Tetragonal AlB2P2As from first principles

AlB2P2As was derived from InGa2P2As (I-4m2; itself made from GaP by substitution) by replacing Ga by B, then replacing In by Al.

The geometry is from PBEsol (GPAW, 550 eV cutoff) under symmetry constraints. Single-point runs followed with the hybrid HSE06 (VASP) and r2SCAN (VASP). Values from the machine-learned potential SevenNet-0 follow a separate relaxation.

Computing times, on virtual CPUs of a shared server
Method | k-points | One run
PBEsol (GPAW) | 10×10×10 | 4.5 min on 2 CPUs
r2SCAN (VASP) | 10×10×10 | not given
HSE06 (VASP) | 5×5×5 | not given
SevenNet-0 | n/a | under 1 s on 1 CPU
One run is the wall time to compute the 6-atom cell from scratch, at fixed geometry with those k-points, plus any analysis of its bands, orbitals and charges, which differs between methods.

The HSE06 k-mesh misses a band edge, which was reached by a step of 0.12 eV along the PBEsol bands. The formation energy's elemental references include orthorhombic P.

Property | Method and value
Band gap (eV) | PBEsol gives 0.44, HSE06 gives 1.24, r2SCAN gives 0.83
Formation energy (eV/atom) | PBEsol gives −0.172, SevenNet-0 gives −0.218
Volume per atom (Å³) | PBEsol gives 15.00, SevenNet-0 gives 15.07
Bulk modulus (GPa) | SevenNet-0 gives 106
Harmonic-mean hole mass (m_e) | PBEsol gives 0.28

In PBEsol the gap is indirect; the valence edge is mainly P p and As p.

At 0 K, SevenNet-0 finds no imaginary vibration in a supercell of 24 atoms.

The crystal is tetragonal (I-4m2). Its primitive cell in POSCAR format:
AlB2P2As
1.0
0 -3.4389 0
-3.4389 0 0
1.7194 -1.7194 -7.6123
P B As Al
2 2 1 1
Direct
0.1014 0.3986 0.7971
0.3986 0.1014 0.2029
0.3286 0.6714 0.3427
0.6714 0.3286 0.6573
0.75 0.75 0.5
0 0 0

Al has 4 P at 2.31 Å; B has 2 As at 2.10 and 2 P at 2.02 Å.